Relaxed structures: CoAl2O4

One point defect at a time was put into CoAl2O4: Al vacancy; Co-on-Al antisite; Co vacancy. The perfect cell has 28 atoms. Its lattice was held, and the atoms relaxed.

CoAl2O4 (Fd-3m), spin-polarized, relaxed in PBEsol (VASP):
{"group": "Fd-3m", "origin": 2, "cell": {"a": 8.084}, "sites": [["Al", "16d", 0, 0, 0.5], ["Co", "8a", 0.125, 0.125, 0.125], ["O", "32e", 0.0138, 0.0138, 0.7362]]}

A neutral Al vacancy in CoAl2O4 (Fd-3m), 28-atom cell, spin-polarized, relaxed in PBEsol (VASP):
{"group": "P2/m", "cell": {"a": 5.716, "b": 5.716, "c": 8.084, "beta": 90.0}, "sites": [["Al", "1a", 0, 0, 0], ["Al", "1d", 0.5, 0, 0], ["Al", "1h", 0.5, 0.5, 0.5], ["Al", "4o", 0.242, 0.2532, 0.2556], ["Co", "2m", 0.2547, 0, 0.6156], ["Co", "2n", 0.2466, 0.5, 0.8732], ["O", "2m", 0.0208, 0, 0.2382], ["O", "2m", 0.4752, 0, 0.2354], ["O", "2n", 0.0336, 0.5, 0.2369], ["O", "2n", 0.4748, 0.5, 0.2617], ["O", "4o", 0.2512, 0.2222, 0.0121], ["O", "4o", 0.2721, 0.2586, 0.4856]]}

A neutral Co-on-Al antisite in CoAl2O4 (Fd-3m), 28-atom cell, spin-polarized, relaxed in PBEsol (VASP):
{"group": "P2/m", "cell": {"a": 5.716, "b": 5.716, "c": 8.084, "beta": 90.0}, "sites": [["Al", "1a", 0, 0, 0], ["Al", "1d", 0.5, 0, 0], ["Al", "1h", 0.5, 0.5, 0.5], ["Al", "4o", 0.248, 0.2502, 0.2509], ["Co", "1f", 0, 0.5, 0.5], ["Co", "2m", 0.2518, 0, 0.6232], ["Co", "2n", 0.2494, 0.5, 0.8743], ["O", "2m", 0.0265, 0, 0.2365], ["O", "2m", 0.4722, 0, 0.2367], ["O", "2n", 0.0276, 0.5, 0.2619], ["O", "2n", 0.4717, 0.5, 0.264], ["O", "4o", 0.2499, 0.2226, 0.0139], ["O", "4o", 0.252, 0.2755, 0.4862]]}

A neutral Co vacancy in CoAl2O4 (Fd-3m), 28-atom cell, spin-polarized, relaxed in PBEsol (VASP):
{"group": "P-4m2", "cell": {"a": 5.716, "c": 8.084}, "sites": [["Al", "4j", 0, 0.2473, 0.1301], ["Al", "4k", 0.2388, 0.5, 0.3769], ["Co", "1b", 0.5, 0.5, 0], ["Co", "2g", 0, 0.5, 0.7451], ["O", "4j", 0, 0.2277, 0.89], ["O", "4j", 0, 0.2826, 0.353], ["O", "4k", 0.23, 0.5, 0.1304], ["O", "4k", 0.2782, 0.5, 0.6142]]}
